Relaxed structures: CdZn3S3Te

One point defect at a time was put into CdZn3S3Te: Zn vacancy (site 3 of 6); Zn vacancy (site 4 of 6). The perfect cell has 48 atoms. Its lattice was held, and the atoms relaxed.

CdZn3S3Te (P3m1), relaxed in r2SCAN:
{"group": "P3m1", "cell": {"a": 3.979, "c": 26.751}, "sites": [["Cd", "1a", 0, 0, 0.7529], ["Cd", "1c", "2/3", "1/3", 0.5945], ["S", "1a", 0, 0, 0.1601], ["S", "1a", 0, 0, 0.3874], ["S", "1a", 0, 0, 0.9328], ["S", "1b", "1/3", "2/3", 0.2734], ["S", "1c", "2/3", "1/3", 0.0462], ["S", "1c", "2/3", "1/3", 0.5008], ["Te", "1a", 0, 0, 0.6499], ["Te", "1b", "1/3", "2/3", 0.8084], ["Zn", "1a", 0, 0, 0.0202], ["Zn", "1a", 0, 0, 0.2473], ["Zn", "1a", 0, 0, 0.4745], ["Zn", "1b", "1/3", "2/3", 0.3608], ["Zn", "1b", "1/3", "2/3", 0.907], ["Zn", "1c", "2/3", "1/3", 0.1337]]}

CdZn3S3Te (P3m1), relaxed in PBEsol:
{"group": "P3m1", "cell": {"a": 3.946, "c": 26.574}, "sites": [["Cd", "1a", 0, 0, 0.2474], ["Cd", "1c", "2/3", "1/3", 0.4056], ["S", "1a", 0, 0, 0.0675], ["S", "1a", 0, 0, 0.6125], ["S", "1a", 0, 0, 0.84], ["S", "1b", "1/3", "2/3", 0.7265], ["S", "1c", "2/3", "1/3", 0.499], ["S", "1c", "2/3", "1/3", 0.9539], ["Te", "1a", 0, 0, 0.35], ["Te", "1b", "1/3", "2/3", 0.1918], ["Zn", "1a", 0, 0, 0.5252], ["Zn", "1a", 0, 0, 0.7526], ["Zn", "1a", 0, 0, 0.9799], ["Zn", "1b", "1/3", "2/3", 0.0931], ["Zn", "1b", "1/3", "2/3", 0.639], ["Zn", "1c", "2/3", "1/3", 0.8663]]}

A neutral Zn vacancy (site 3 of 6) in CdZn3S3Te (P3m1), 48-atom cell, spin-polarized, relaxed in r2SCAN:
{"group": "P31m", "cell": {"a": 6.892, "c": 26.751}, "sites": [["Cd", "1a", 0, 0, 0.5921], ["Cd", "2b", "1/3", "2/3", 0.5922], ["Cd", "3c", 0, 0.6668, 0.7523], ["S", "1a", 0, 0, 0.0466], ["S", "1a", 0, 0, 0.4999], ["S", "2b", "1/3", "2/3", 0.0458], ["S", "2b", "1/3", "2/3", 0.5001], ["S", "3c", 0, 0.3316, 0.2722], ["S", "3c", 0, 0.6515, 0.1585], ["S", "3c", 0, 0.6655, 0.9337], ["S", "3c", 0, 0.6661, 0.3864], ["Te", "3c", 0, 0.3334, 0.8092], ["Te", "3c", 0, 0.6668, 0.6492], ["Zn", "2b", "1/3", "2/3", 0.1361], ["Zn", "3c", 0, 0.3323, 0.3575], ["Zn", "3c", 0, 0.3323, 0.9153], ["Zn", "3c", 0, 0.6665, 0.4715], ["Zn", "3c", 0, 0.6667, 0.2432], ["Zn", "3c", 0, 0.6744, 0.0276]]}

A neutral Zn vacancy (site 3 of 6) in CdZn3S3Te (P3m1), 48-atom cell, spin-polarized, relaxed in PBEsol:
{"group": "P31m", "cell": {"a": 6.835, "c": 26.574}, "sites": [["Cd", "1a", 0, 0, 0.5919], ["Cd", "2b", "1/3", "2/3", 0.592], ["Cd", "3c", 0, 0.6669, 0.7524], ["S", "1a", 0, 0, 0.0479], ["S", "1a", 0, 0, 0.5], ["S", "2b", "1/3", "2/3", 0.0459], ["S", "2b", "1/3", "2/3", 0.5001], ["S", "3c", 0, 0.3317, 0.2719], ["S", "3c", 0, 0.656, 0.158], ["S", "3c", 0, 0.6656, 0.9339], ["S", "3c", 0, 0.6661, 0.3863], ["Te", "3c", 0, 0.3335, 0.8096], ["Te", "3c", 0, 0.6668, 0.6494], ["Zn", "2b", "1/3", "2/3", 0.1363], ["Zn", "3c", 0, 0.3324, 0.9149], ["Zn", "3c", 0, 0.3324, 0.3575], ["Zn", "3c", 0, 0.6659, 0.243], ["Zn", "3c", 0, 0.6665, 0.4717], ["Zn", "3c", 0, 0.6752, 0.0274]]}

A neutral Zn vacancy (site 4 of 6) in CdZn3S3Te (P3m1), 48-atom cell, spin-polarized, relaxed in r2SCAN:
{"group": "P31m", "cell": {"a": 6.892, "c": 26.751}, "sites": [["Cd", "3c", 0, 0.3333, 0.752], ["Cd", "3c", 0, 0.669, 0.5904], ["S", "1a", 0, 0, 0.2725], ["S", "2b", "1/3", "2/3", 0.2724], ["S", "3c", 0, 0.3333, 0.9337], ["S", "3c", 0, 0.3337, 0.1601], ["S", "3c", 0, 0.3479, 0.3849], ["S", "3c", 0, 0.6667, 0.0467], ["S", "3c", 0, 0.6684, 0.4995], ["Te", "1a", 0, 0, 0.809], ["Te", "2b", "1/3", "2/3", 0.809], ["Te", "3c", 0, 0.3348, 0.6494], ["Zn", "1a", 0, 0, 0.9109], ["Zn", "2b", "1/3", "2/3", 0.3611], ["Zn", "2b", "1/3", "2/3", 0.9108], ["Zn", "3c", 0, 0.3276, 0.2506], ["Zn", "3c", 0, 0.3332, 0.4684], ["Zn", "3c", 0, 0.3333, 0.0239], ["Zn", "3c", 0, 0.6672, 0.1369]]}

A neutral Zn vacancy (site 4 of 6) in CdZn3S3Te (P3m1), 48-atom cell, spin-polarized, relaxed in PBEsol:
{"group": "P31m", "cell": {"a": 6.835, "c": 26.574}, "sites": [["Cd", "3c", 0, 0.3333, 0.7517], ["Cd", "3c", 0, 0.6695, 0.59], ["S", "1a", 0, 0, 0.2746], ["S", "2b", "1/3", "2/3", 0.2726], ["S", "3c", 0, 0.3333, 0.9337], ["S", "3c", 0, 0.3337, 0.1604], ["S", "3c", 0, 0.3438, 0.3845], ["S", "3c", 0, 0.6667, 0.0468], ["S", "3c", 0, 0.6683, 0.4992], ["Te", "1a", 0, 0, 0.809], ["Te", "2b", "1/3", "2/3", 0.809], ["Te", "3c", 0, 0.3352, 0.6493], ["Zn", "1a", 0, 0, 0.9107], ["Zn", "2b", "1/3", "2/3", 0.3614], ["Zn", "2b", "1/3", "2/3", 0.9107], ["Zn", "3c", 0, 0.3256, 0.2508], ["Zn", "3c", 0, 0.3333, 0.0239], ["Zn", "3c", 0, 0.334, 0.4683], ["Zn", "3c", 0, 0.6671, 0.1371]]}
